Relaxed structures: WAs2

A uniaxial stress strained WAs2 along [001]. Positive strain is tensile. The atoms and the rest of the lattice relaxed, so that the only stress is the imposed one.

WAs2 (Cmc21), -0.5% uniaxial strain along [001], relaxed in r2SCAN (VASP):
{"group": "Cmc2_1", "cell": {"a": 3.306, "b": 11.743, "c": 5.28}, "sites": [["As", "4a", 0, 0.2958, 0.7108], ["As", "4a", 0, 0.4337, 0.3761], ["W", "4a", 0, 0.0942, 0.5009]]}

WAs2 (Cmc21), -0.5% uniaxial strain along [001], relaxed in PBEsol (GPAW):
{"group": "Cmc2_1", "cell": {"a": 3.27, "b": 11.717, "c": 5.253}, "sites": [["As", "4a", 0, 0.2933, 0.7121], ["As", "4a", 0, 0.433, 0.3763], ["W", "4a", 0, 0.0941, 0.4994]]}

WAs2 (Cmc21), -1% uniaxial strain along [001], relaxed in r2SCAN (VASP):
{"group": "Cmc2_1", "cell": {"a": 3.312, "b": 11.753, "c": 5.254}, "sites": [["As", "4a", 0, 0.2955, 0.711], ["As", "4a", 0, 0.4336, 0.3763], ["W", "4a", 0, 0.0941, 0.5006]]}

WAs2 (Cmc21), -1% uniaxial strain along [001], relaxed in PBEsol (GPAW):
{"group": "Cmc2_1", "cell": {"a": 3.276, "b": 11.727, "c": 5.227}, "sites": [["As", "4a", 0, 0.293, 0.7123], ["As", "4a", 0, 0.4329, 0.3765], ["W", "4a", 0, 0.0939, 0.4989]]}

WAs2 (Cmc21), -1.5% uniaxial strain along [001], relaxed in r2SCAN (VASP):
{"group": "Cmc2_1", "cell": {"a": 3.318, "b": 11.763, "c": 5.227}, "sites": [["As", "4a", 0, 0.2953, 0.7112], ["As", "4a", 0, 0.4335, 0.3764], ["W", "4a", 0, 0.0939, 0.5002]]}

WAs2 (Cmc21), -1.5% uniaxial strain along [001], relaxed in PBEsol (GPAW):
{"group": "Cmc2_1", "cell": {"a": 3.282, "b": 11.738, "c": 5.2}, "sites": [["As", "4a", 0, 0.2927, 0.7126], ["As", "4a", 0, 0.4328, 0.3767], ["W", "4a", 0, 0.0937, 0.4985]]}

WAs2 (Cmc21), -1.5% uniaxial strain along [001], other dimensions held, relaxed in r2SCAN (VASP):
{"group": "Cmc2_1", "cell": {"a": 3.301, "b": 11.733, "c": 5.227}, "sites": [["As", "4a", 0, 0.2951, 0.711], ["As", "4a", 0, 0.4333, 0.3765], ["W", "4a", 0, 0.094, 0.5003]]}

WAs2 (Cmc21), -1.5% uniaxial strain along [001], other dimensions held, relaxed in PBEsol (GPAW):
{"group": "Cmc2_1", "cell": {"a": 3.264, "b": 11.706, "c": 5.2}, "sites": [["As", "4a", 0, 0.2925, 0.7124], ["As", "4a", 0, 0.4326, 0.3769], ["W", "4a", 0, 0.0938, 0.4985]]}
